Relaxed structures: Ag2TaNbO6

Biaxial strain was applied to Ag2TaNbO6 in the (11-20) plane. Positive strain is tensile. The atoms and the rest of the lattice relaxed, so that the only stress is the imposed one.

Ag2TaNbO6 (R3), -2% biaxial strain in the (11-20) plane, relaxed in PBE (VASP):
10
Lattice="-3.9567 2.7765 2.8494 -0.1281 5.5474 0.0057 -3.9549 2.7707 -2.8413" pbc="T T T"
O -4.342 6.837 -1.608
O -4.278 4.058 -1.218
O -2.123 5.705 -0.345
Ag -2.043 2.809 -0.023
Ta -4.058 5.499 0.023
Nb -0.165 5.491 -0.019
Ag -6.069 8.359 0.034
O -6.022 5.697 0.359
O -3.866 7.209 1.263
O -3.793 4.436 1.603

Ag2TaNbO6 (R3), -1% biaxial strain in the (11-20) plane, relaxed in PBE (VASP):
10
Lattice="-3.9966 2.8035 2.8176 -0.1294 5.604 0.0032 -3.9957 2.8003 -2.8131" pbc="T T T"
O -4.387 6.921 -1.586
O -4.326 4.113 -1.217
O -2.152 5.734 -0.336
Ag -2.058 2.831 -0.015
Ta -4.08 5.568 0.014
Ag -6.124 8.441 0.02
O -6.088 5.732 0.34
O -3.922 7.285 1.238
O -3.852 4.485 1.592
Nb -4.143 8.365 2.806

Ag2TaNbO6 (R3), +1% biaxial strain in the (11-20) plane, relaxed in PBE (VASP):
10
Lattice="-4.0765 2.8583 2.7561 -0.132 5.7172 -0.0004 -4.0773 2.8587 -2.7577" pbc="T T T"
O -4.506 7.099 -1.527
O -4.448 4.235 -1.23
O -2.225 5.812 -0.351
Ag -2.077 2.876 0.017
Nb -8.108 5.7 0.007
Ta -4.104 5.706 -0.01
Ag -6.227 8.604 -0.019
O -6.237 5.813 0.34
O -4.023 7.413 1.218
O -3.953 4.558 1.545

Ag2TaNbO6 (R3), +2% biaxial strain in the (11-20) plane, relaxed in PBE (VASP):
10
Lattice="-4.1167 2.8871 2.7313 -0.1333 5.7738 0.0005 -4.1178 2.8865 -2.7324" pbc="T T T"
O -4.564 7.189 -1.495
O -4.505 4.296 -1.234
O -2.262 5.862 -0.359
Ag -2.084 2.898 0.033
Nb -8.17 5.764 0.013
Ta -4.128 5.768 -0.017
Ag -6.277 8.685 -0.034
O -6.313 5.863 0.348
O -4.065 7.473 1.221
O -3.994 4.59 1.52

Ag2TaNbO6 (R3), +2% biaxial strain in the (11-20) plane, other dimensions held, relaxed in PBE (VASP):
10
Lattice="-4.1173 2.8868 2.7849 -0.1333 5.7738 0 -4.1173 2.8868 -2.7849" pbc="T T T"
O -4.54 7.204 -1.528
O -4.484 4.31 -1.253
O -2.265 5.88 -0.336
Ag -2.072 2.873 0.015
Nb -8.182 5.739 0.008
Ta -4.139 5.746 -0.008
Ag -6.27 8.668 -0.015
O -6.316 5.879 0.322
O -4.085 7.485 1.254
O -4.01 4.604 1.54
